Relaxed structures: InAl3PAs3

In InAl3PAs3, one In atom in 4 was replaced by Mg, Zn or Pb. All runs used one cell of 32 atoms, in which the atoms and the lattice relaxed.

InAl3PAs3 (Pmm2), relaxed in r2SCAN+rVV10:
{"group": "Pmm2", "cell": {"a": 4.038, "b": 4.04, "c": 11.445}, "sites": [["Al", "1a", 0, 0, 0.0062], ["Al", "1d", 0.5, 0.5, 0.235], ["Al", "1d", 0.5, 0.5, 0.761], ["As", "1b", 0, 0.5, 0.3554], ["As", "1b", 0, 0.5, 0.8837], ["As", "1c", 0.5, 0, 0.6404], ["In", "1a", 0, 0, 0.4977], ["P", "1c", 0.5, 0, 0.1206]]}

Mg substituting for In in InAl3PAs3 (Pmm2), 1 in 4, spin-polarized, relaxed in r2SCAN:
{"group": "Fmm2", "cell": {"a": 8.035, "b": 16.027, "c": 23.277}, "sites": [["Al", "4a", 0, 0, 0.0036], ["Al", "4a", 0, 0, 0.503], ["Al", "8c", 0, 0.2499, 0.003], ["Al", "16e", 0.2484, 0.1254, 0.3807], ["Al", "16e", 0.2488, 0.1244, 0.6173], ["As", "8b", 0.25, 0.25, 0.1778], ["As", "8b", 0.25, 0.25, 0.4422], ["As", "8c", 0, 0.1215, 0.3209], ["As", "8c", 0, 0.125, 0.8201], ["As", "8d", 0.2435, 0, 0.1772], ["As", "8d", 0.2492, 0, 0.9421], ["In", "4a", 0, 0, 0.7468], ["In", "8c", 0, 0.2472, 0.2492], ["Mg", "4a", 0, 0, 0.2491], ["P", "8c", 0, 0.1253, 0.0604], ["P", "8c", 0, 0.1254, 0.5598]]}

Mg substituting for In in InAl3PAs3 (Pmm2), 1 in 4, spin-polarized, relaxed in PBEsol:
{"group": "Fmm2", "cell": {"a": 8.021, "b": 15.998, "c": 23.242}, "sites": [["Al", "4a", 0, 0, 0.0039], ["Al", "4a", 0, 0, 0.5031], ["Al", "8c", 0, 0.2499, 0.0032], ["Al", "16e", 0.2486, 0.1246, 0.6172], ["Al", "16e", 0.2487, 0.1254, 0.3806], ["As", "8b", 0.25, 0.25, 0.1781], ["As", "8b", 0.25, 0.25, 0.4423], ["As", "8c", 0, 0.1213, 0.3209], ["As", "8c", 0, 0.1248, 0.8197], ["As", "8d", 0.2432, 0, 0.1772], ["As", "8d", 0.2489, 0, 0.9422], ["In", "4a", 0, 0, 0.7464], ["In", "8c", 0, 0.247, 0.2493], ["Mg", "4a", 0, 0, 0.249], ["P", "8c", 0, 0.1254, 0.5598], ["P", "8c", 0, 0.1254, 0.0606]]}

Mg substituting for In in InAl3PAs3 (Pmm2), 1 in 4, spin-polarized, relaxed in r2SCAN+rVV10:
{"group": "Fmm2", "cell": {"a": 8.013, "b": 15.983, "c": 23.223}, "sites": [["Al", "4a", 0, 0, 0.0036], ["Al", "4a", 0, 0, 0.503], ["Al", "8c", 0, 0.2499, 0.003], ["Al", "16e", 0.2485, 0.1254, 0.3806], ["Al", "16e", 0.2488, 0.1245, 0.6173], ["As", "8b", 0.25, 0.25, 0.1779], ["As", "8b", 0.25, 0.25, 0.4422], ["As", "8c", 0, 0.1214, 0.3209], ["As", "8c", 0, 0.125, 0.82], ["As", "8d", 0.2434, 0, 0.1773], ["As", "8d", 0.2491, 0, 0.9421], ["In", "4a", 0, 0, 0.7467], ["In", "8c", 0, 0.2472, 0.2493], ["Mg", "4a", 0, 0, 0.2491], ["P", "8c", 0, 0.1254, 0.0604], ["P", "8c", 0, 0.1254, 0.5598]]}

Mg substituting for In in InAl3PAs3 (Pmm2), 1 in 4, spin-polarized, relaxed in HSE06:
{"group": "Fmm2", "cell": {"a": 8.039, "b": 16.047, "c": 23.264}, "sites": [["Al", "4a", 0, 0, 0.497], ["Al", "4a", 0, 0, 0.9964], ["Al", "8c", 0, 0.2499, 0.9969], ["Al", "16e", 0.2484, 0.1254, 0.6194], ["Al", "16e", 0.2488, 0.1248, 0.3829], ["As", "8b", 0.25, 0.25, 0.0577], ["As", "8b", 0.25, 0.25, 0.322], ["As", "8c", 0, 0.1219, 0.6791], ["As", "8c", 0, 0.1252, 0.1799], ["As", "8d", 0.244, 0, 0.823], ["As", "8d", 0.2491, 0, 0.0579], ["In", "4a", 0, 0, 0.2527], ["In", "8c", 0, 0.2473, 0.7509], ["Mg", "4a", 0, 0, 0.7505], ["P", "8c", 0, 0.1253, 0.9396], ["P", "8c", 0, 0.1254, 0.4402]]}

Zn substituting for In in InAl3PAs3 (Pmm2), 1 in 4, spin-polarized, relaxed in r2SCAN:
{"group": "Fmm2", "cell": {"a": 8.022, "b": 16.033, "c": 23.061}, "sites": [["Al", "4a", 0, 0, 0.0033], ["Al", "4a", 0, 0, 0.5032], ["Al", "8c", 0, 0.2499, 0.5031], ["Al", "16e", 0.2468, 0.1246, 0.3796], ["Al", "16e", 0.2494, 0.1236, 0.1184], ["As", "8b", 0.25, 0.25, 0.1778], ["As", "8b", 0.25, 0.25, 0.4413], ["As", "8c", 0, 0.1171, 0.3175], ["As", "8c", 0, 0.1255, 0.82], ["As", "8d", 0.2357, 0, 0.1806], ["As", "8d", 0.2497, 0, 0.9418], ["In", "4a", 0, 0, 0.7474], ["In", "8c", 0, 0.2466, 0.2493], ["P", "8c", 0, 0.1246, 0.5608], ["P", "8c", 0, 0.1251, 0.0604], ["Zn", "4a", 0, 0, 0.2493]]}

Zn substituting for In in InAl3PAs3 (Pmm2), 1 in 4, spin-polarized, relaxed in PBEsol:
{"group": "Fmm2", "cell": {"a": 8.012, "b": 15.99, "c": 23.021}, "sites": [["Al", "4a", 0, 0, 0.4966], ["Al", "4a", 0, 0, 0.9964], ["Al", "8c", 0, 0.2499, 0.4967], ["Al", "16e", 0.2466, 0.1245, 0.6206], ["Al", "16e", 0.2495, 0.1234, 0.8816], ["As", "8b", 0.25, 0.25, 0.0587], ["As", "8b", 0.25, 0.25, 0.322], ["As", "8c", 0, 0.1164, 0.683], ["As", "8c", 0, 0.1252, 0.1803], ["As", "8d", 0.2347, 0, 0.819], ["As", "8d", 0.2496, 0, 0.0581], ["In", "4a", 0, 0, 0.2532], ["In", "8c", 0, 0.2467, 0.7507], ["P", "8c", 0, 0.1246, 0.439], ["P", "8c", 0, 0.1252, 0.9394], ["Zn", "4a", 0, 0, 0.7511]]}

Zn substituting for In in InAl3PAs3 (Pmm2), 1 in 4, spin-polarized, relaxed in r2SCAN+rVV10:
{"group": "Fmm2", "cell": {"a": 8.0, "b": 15.99, "c": 23.001}, "sites": [["Al", "4a", 0, 0, 0.0033], ["Al", "4a", 0, 0, 0.5032], ["Al", "8c", 0, 0.2499, 0.5031], ["Al", "16e", 0.2468, 0.1246, 0.3795], ["Al", "16e", 0.2494, 0.1235, 0.1184], ["As", "8b", 0.25, 0.25, 0.1778], ["As", "8b", 0.25, 0.25, 0.4412], ["As", "8c", 0, 0.117, 0.3174], ["As", "8c", 0, 0.1255, 0.8199], ["As", "8d", 0.2355, 0, 0.1808], ["As", "8d", 0.2497, 0, 0.9418], ["In", "4a", 0, 0, 0.7473], ["In", "8c", 0, 0.2466, 0.2494], ["P", "8c", 0, 0.1246, 0.5609], ["P", "8c", 0, 0.1251, 0.0604], ["Zn", "4a", 0, 0, 0.2492]]}

Pb substituting for In in InAl3PAs3 (Pmm2), 1 in 4, relaxed in r2SCAN:
{"group": "Fmm2", "cell": {"a": 8.117, "b": 16.224, "c": 23.161}, "sites": [["Al", "4a", 0, 0, 0.4969], ["Al", "4a", 0, 0, 0.9964], ["Al", "8c", 0, 0.2494, 0.9971], ["Al", "16e", 0.2475, 0.1261, 0.3838], ["Al", "16e", 0.249, 0.1257, 0.1182], ["As", "8b", 0.25, 0.25, 0.0573], ["As", "8b", 0.25, 0.25, 0.3223], ["As", "8c", 0, 0.1257, 0.1791], ["As", "8c", 0, 0.13, 0.6763], ["As", "8d", 0.2329, 0, 0.3263], ["As", "8d", 0.2495, 0, 0.0578], ["In", "4a", 0, 0, 0.249], ["In", "8c", 0, 0.2497, 0.2512], ["P", "8c", 0, 0.1249, 0.9395], ["P", "8c", 0, 0.1265, 0.4412], ["Pb", "4a", 0, 0, 0.753]]}

Pb substituting for In in InAl3PAs3 (Pmm2), 1 in 4, relaxed in PBEsol:
{"group": "Fmm2", "cell": {"a": 8.109, "b": 16.208, "c": 23.072}, "sites": [["Al", "4a", 0, 0, 0.4965], ["Al", "4a", 0, 0, 0.9962], ["Al", "8c", 0, 0.2492, 0.997], ["Al", "16e", 0.2474, 0.1261, 0.3839], ["Al", "16e", 0.2492, 0.1256, 0.1183], ["As", "8b", 0.25, 0.25, 0.0574], ["As", "8b", 0.25, 0.25, 0.3222], ["As", "8c", 0, 0.1261, 0.1792], ["As", "8c", 0, 0.1295, 0.677], ["As", "8d", 0.2318, 0, 0.3261], ["As", "8d", 0.2497, 0, 0.0576], ["In", "4a", 0, 0, 0.2483], ["In", "8c", 0, 0.2498, 0.2514], ["P", "8c", 0, 0.1248, 0.9393], ["P", "8c", 0, 0.1266, 0.4411], ["Pb", "4a", 0, 0, 0.7537]]}

Pb substituting for In in InAl3PAs3 (Pmm2), 1 in 4, relaxed in r2SCAN+rVV10:
{"group": "Fmm2", "cell": {"a": 8.095, "b": 16.178, "c": 23.094}, "sites": [["Al", "4a", 0, 0, 0.4969], ["Al", "4a", 0, 0, 0.9964], ["Al", "8c", 0, 0.2493, 0.9972], ["Al", "16e", 0.2474, 0.1261, 0.3837], ["Al", "16e", 0.249, 0.1256, 0.1183], ["As", "8b", 0.25, 0.25, 0.0574], ["As", "8b", 0.25, 0.25, 0.3222], ["As", "8c", 0, 0.1258, 0.1792], ["As", "8c", 0, 0.1298, 0.6765], ["As", "8d", 0.2325, 0, 0.3263], ["As", "8d", 0.2495, 0, 0.0578], ["In", "4a", 0, 0, 0.2488], ["In", "8c", 0, 0.2498, 0.2512], ["P", "8c", 0, 0.1249, 0.9394], ["P", "8c", 0, 0.1265, 0.4412], ["Pb", "4a", 0, 0, 0.7533]]}

Pb substituting for In in InAl3PAs3 (Pmm2), 1 in 4, relaxed in HSE06:
{"group": "Fmm2", "cell": {"a": 8.117, "b": 16.23, "c": 23.161}, "sites": [["Al", "4a", 0, 0, 0.4967], ["Al", "4a", 0, 0, 0.9963], ["Al", "8c", 0, 0.2493, 0.997], ["Al", "16e", 0.2473, 0.1261, 0.3838], ["Al", "16e", 0.2491, 0.1257, 0.1182], ["As", "8b", 0.25, 0.25, 0.0573], ["As", "8b", 0.25, 0.25, 0.3222], ["As", "8c", 0, 0.1258, 0.1793], ["As", "8c", 0, 0.1296, 0.6767], ["As", "8d", 0.2326, 0, 0.3262], ["As", "8d", 0.2495, 0, 0.0577], ["In", "4a", 0, 0, 0.2488], ["In", "8c", 0, 0.2498, 0.2512], ["P", "8c", 0, 0.1249, 0.9394], ["P", "8c", 0, 0.1265, 0.4412], ["Pb", "4a", 0, 0, 0.7534]]}
